Crystal record: Pb3Si2C3 (P3m1)

Pb3Si2C3 was modelled from Ge3Si2C3 (P3m1; itself made from Ge by substitution) by replacing Ge by Pb.

Method
We optimised the atoms and lattice with plane-wave rev-vdW-DF2 in VASP, keeping the symmetry.

Computing times, on virtual CPUs of a shared server
Method | k-points | One run
rev-vdW-DF2 (VASP) | 13×13×3 | 3.7 min on 1 CPU
r2SCAN+rVV10 (VASP) | 13×13×3 | 11 min on 2 CPUs
One run is the wall time to compute the 8-atom cell from scratch, at fixed geometry with those k-points, plus any analysis of its bands, orbitals and charges, which differs between methods.

The density of states is a broadened average over interpolated bands, and can be 20% or more from the value at the Fermi level itself. The formation energy's elemental references include diamond-cubic C.

Structure
data_Pb3Si2C3
_symmetry_space_group_name_H-M 'P3m1'
_symmetry_Int_Tables_number 156
_cell_length_a 3.265
_cell_length_b 3.265
_cell_length_c 15.446
_cell_angle_alpha 90
_cell_angle_beta 90
_cell_angle_gamma 120
loop_
_atom_site_label
_atom_site_fract_x
_atom_site_fract_y
_atom_site_fract_z
C1 0 0 0.4614
C2 0 0 0.5548
C3 0 0 0.8492
Si1 0.3333 0.6667 0.413
Si2 0.6667 0.3333 0.8286
Pb1 0 0 0.0187
Pb2 0.6667 0.3333 0.6408
Pb3 0.3333 0.6667 0.2335

Properties
Property | rev-vdW-DF2
Formation energy (eV/atom) | 0.525
Volume per atom (Å³) | 17.82
Density of states at E_F (states/eV per atom) | 0.20

It has no band gap in rev-vdW-DF2, and the states at the Fermi level are mainly Pb p and C p.

Stability
In rev-vdW-DF2 it is unstable against its elements.